Relaxed structures: Mn3FeCo2Ni10

In Mn3FeCo2Ni10, one Mn atom in 6 (site 1 of 2) was replaced by Ti or V. All runs used one cell of 32 atoms, in which the atoms and the lattice relaxed.

Mn3FeCo2Ni10 (Fmmm), spin-polarized, relaxed in r2SCAN:
{"group": "Fmmm", "cell": {"a": 7.087, "b": 10.009, "c": 10.019}, "sites": [["Co", "8h", 0, 0.2466, 0], ["Fe", "4a", 0, 0, 0], ["Mn", "4b", 0, 0, 0.5], ["Mn", "8c", 0, 0.25, 0.25], ["Ni", "8i", 0, 0, 0.2481], ["Ni", "32p", 0.2495, 0.1238, 0.1248]]}

Mn3FeCo2Ni10 (Fmmm), spin-polarized, relaxed in PBEsol:
{"group": "Fmmm", "cell": {"a": 7.071, "b": 9.831, "c": 9.837}, "sites": [["Co", "8i", 0, 0, 0.2484], ["Fe", "4a", 0, 0, 0], ["Mn", "4b", 0, 0, 0.5], ["Mn", "8c", 0, 0.25, 0.25], ["Ni", "8h", 0, 0.2492, 0], ["Ni", "32p", 0.2495, 0.1248, 0.1244]]}

Ti substituting for Mn (site 1 of 2) in Mn3FeCo2Ni10 (Fmmm), 1 in 6, spin-polarized, relaxed in r2SCAN (doubtful):
{"group": "Cmmm", "cell": {"a": 9.992, "b": 10.002, "c": 7.127}, "sites": [["Co", "4g", 0.2471, 0, 0], ["Co", "4h", 0.2464, 0.5, 0.5], ["Fe", "2a", 0, 0, 0], ["Fe", "2c", 0, 0.5, 0.5], ["Mn", "2b", 0, 0.5, 0], ["Mn", "4e", 0.25, 0.25, 0], ["Mn", "4f", 0.25, 0.25, 0.5], ["Ni", "4i", 0, 0.2482, 0], ["Ni", "4j", 0, 0.252, 0.5], ["Ni", "16r", 0.1238, 0.375, 0.2508], ["Ni", "16r", 0.1241, 0.1252, 0.249], ["Ti", "2d", 0, 0, 0.5]]}

Ti substituting for Mn (site 1 of 2) in Mn3FeCo2Ni10 (Fmmm), 1 in 6, spin-polarized, relaxed in PBEsol:
{"group": "Cmmm", "cell": {"a": 9.853, "b": 9.859, "c": 7.093}, "sites": [["Co", "4i", 0, 0.2486, 0], ["Co", "4j", 0, 0.253, 0.5], ["Fe", "2a", 0, 0, 0], ["Fe", "2c", 0, 0.5, 0.5], ["Mn", "2b", 0, 0.5, 0], ["Mn", "4e", 0.25, 0.25, 0], ["Mn", "4f", 0.25, 0.25, 0.5], ["Ni", "4g", 0.2492, 0, 0], ["Ni", "4h", 0.2479, 0.5, 0.5], ["Ni", "16r", 0.1246, 0.3756, 0.2504], ["Ni", "16r", 0.1254, 0.1251, 0.2484], ["Ti", "2d", 0, 0, 0.5]]}

V substituting for Mn (site 1 of 2) in Mn3FeCo2Ni10 (Fmmm), 1 in 6, spin-polarized, relaxed in r2SCAN (doubtful):
{"group": "Cmmm", "cell": {"a": 9.97, "b": 9.982, "c": 7.122}, "sites": [["Co", "4g", 0.2468, 0, 0], ["Co", "4h", 0.2495, 0, 0.5], ["Fe", "2a", 0, 0, 0], ["Fe", "2c", 0, 0.5, 0.5], ["Mn", "2b", 0, 0.5, 0], ["Mn", "4e", 0.25, 0.25, 0], ["Mn", "4f", 0.25, 0.25, 0.5], ["Ni", "4i", 0, 0.2479, 0], ["Ni", "4j", 0, 0.249, 0.5], ["Ni", "16r", 0.1228, 0.124, 0.2513], ["Ni", "16r", 0.124, 0.3747, 0.2519], ["V", "2d", 0, 0, 0.5]]}

V substituting for Mn (site 1 of 2) in Mn3FeCo2Ni10 (Fmmm), 1 in 6, spin-polarized, relaxed in PBEsol:
{"group": "Cmmm", "cell": {"a": 9.837, "b": 9.838, "c": 7.08}, "sites": [["Co", "4i", 0, 0.2482, 0], ["Co", "4j", 0, 0.2492, 0.5], ["Fe", "2a", 0, 0, 0], ["Fe", "2c", 0, 0.5, 0.5], ["Mn", "2b", 0, 0.5, 0], ["Mn", "4e", 0.25, 0.25, 0], ["Mn", "4f", 0.25, 0.25, 0.5], ["Ni", "4g", 0.2488, 0, 0], ["Ni", "4h", 0.2491, 0, 0.5], ["Ni", "16r", 0.1241, 0.1238, 0.2508], ["Ni", "16r", 0.1248, 0.3754, 0.2513], ["V", "2d", 0, 0, 0.5]]}
